Relaxed structures: Hf3ZrO8

Biaxial strain was applied to Hf3ZrO8 in the (001) plane. Positive strain is tensile. The atoms and the rest of the lattice relaxed, so that the only stress is the imposed one.

Hf3ZrO8 (P-42m), relaxed in PBE (Quantum ESPRESSO):
{"group": "P-42m", "cell": {"a": 5.101, "c": 5.251}, "sites": [["Hf", "1d", 0.5, 0.5, 0], ["Hf", "2f", 0, 0.5, 0.5], ["O", "4n", 0.2504, 0.2504, 0.1959], ["O", "4n", 0.2511, 0.2511, 0.6948], ["Zr", "1a", 0, 0, 0]]}

Hf3ZrO8 (P-42m), +0.8% biaxial strain in the (001) plane, relaxed in PBE (Quantum ESPRESSO):
{"group": "P-42m", "cell": {"a": 5.142, "c": 5.234}, "sites": [["Hf", "1d", 0.5, 0.5, 0], ["Hf", "2f", 0, 0.5, 0.5], ["O", "4n", 0.2504, 0.2504, 0.1947], ["O", "4n", 0.2511, 0.2511, 0.6936], ["Zr", "1a", 0, 0, 0]]}

Hf3ZrO8 (P-42m), +1.6% biaxial strain in the (001) plane, relaxed in PBE (Quantum ESPRESSO):
{"group": "P-42m", "cell": {"a": 5.183, "c": 5.219}, "sites": [["Hf", "1d", 0.5, 0.5, 0], ["Hf", "2f", 0, 0.5, 0.5], ["O", "4n", 0.2503, 0.2503, 0.1934], ["O", "4n", 0.2513, 0.2513, 0.6923], ["Zr", "1a", 0, 0, 0]]}

Hf3ZrO8 (P-42m), +2.4% biaxial strain in the (001) plane, relaxed in PBE (Quantum ESPRESSO):
{"group": "P-42m", "cell": {"a": 5.224, "c": 5.205}, "sites": [["Hf", "1d", 0.5, 0.5, 0], ["Hf", "2f", 0, 0.5, 0.5], ["O", "4n", 0.2502, 0.2502, 0.192], ["O", "4n", 0.2515, 0.2515, 0.691], ["Zr", "1a", 0, 0, 0]]}

Hf3ZrO8 (P-42m), +2.4% biaxial strain in the (001) plane, other dimensions held, relaxed in PBE (Quantum ESPRESSO):
{"group": "P-42m", "cell": {"a": 5.224, "c": 5.251}, "sites": [["Hf", "1d", 0.5, 0.5, 0], ["Hf", "2f", 0, 0.5, 0.5], ["O", "4n", 0.2505, 0.2505, 0.1893], ["O", "4n", 0.251, 0.251, 0.6882], ["Zr", "1a", 0, 0, 0]]}
